Computed properties of CdZn3SSe3 (Cm)

This crystal was derived from HgZn3SSe3 (Cm; itself made from ZnSe by substitution) by replacing Hg by Cd.

We optimised the atoms and lattice with plane-wave r2SCAN in VASP, keeping the symmetry. We then ran the hybrid HSE06 (VASP) on the result. For comparison we relaxed it with PBEsol (VASP) and the machine-learned potential PET-OMat-S.

Computing times, on virtual CPUs of a shared Intel Xeon server
Method | k-points | One run
r2SCAN (VASP) | 7×7×4 | not given
r2SCAN (GPAW) | 7×7×4 | 13 min on 8 CPUs
PBEsol (VASP) | 7×7×4 | not given
GLLB-SC (GPAW) | 7×7×4 | 4.5 min on 2 CPUs
TASK (GPAW) | 7×7×4 | 15 min on 8 CPUs
HSE06 (VASP) | 4×4×2 | not given
PET-OMat-S | n/a | under 1 s on 1 CPU
One run is the wall time to compute the 8-atom cell from scratch, at fixed geometry with those k-points, plus any analysis of its bands, orbitals and charges, which differs between methods.

The formation energy's elemental references include the S8 molecule.

The crystal is monoclinic (Cm). Its primitive cell in POSCAR format:
CdZn3SSe3
1.0
-5.8398 -3.8505 0.004
-6.995 0.0001 0.004
1.1677 0.3503 -6.9173
S Zn Se Cd
1 3 3 1
Direct
0.8133 0.8133 0.92
0.9905 0.9905 0.9904
0.5054 0.5054 0.5065
0.2546 0.2546 0.7612
0.5489 0.5489 0.18
0.0678 0.0678 0.6939
0.3206 0.3206 0.4592
0.7488 0.7488 0.2387

Cd has 1 S at 2.54 and 3 Se at 2.62 to 2.64 Å.

At 0 K, PET-OMat-S finds no imaginary vibration in a supercell of 64 atoms.

Band gap (eV): r2SCAN gives 1.64, HSE06 gives 2.20, PBEsol gives 1.04
Formation energy (eV/atom): r2SCAN gives −0.835, PBEsol gives −0.657, PET-OMat-S gives −0.696
Volume per atom (Å³): r2SCAN gives 23.29, PBEsol gives 22.90, PET-OMat-S gives 24.15
Bulk modulus (GPa): PET-OMat-S gives 55
Harmonic-mean electron mass (m_e): r2SCAN gives 0.131, PBEsol gives 0.095
Harmonic-mean hole mass (m_e): r2SCAN gives 0.32, PBEsol gives 0.24

In r2SCAN the gap is direct; the valence edge is mainly Se p; the conduction edge is mainly Zn s and Se s.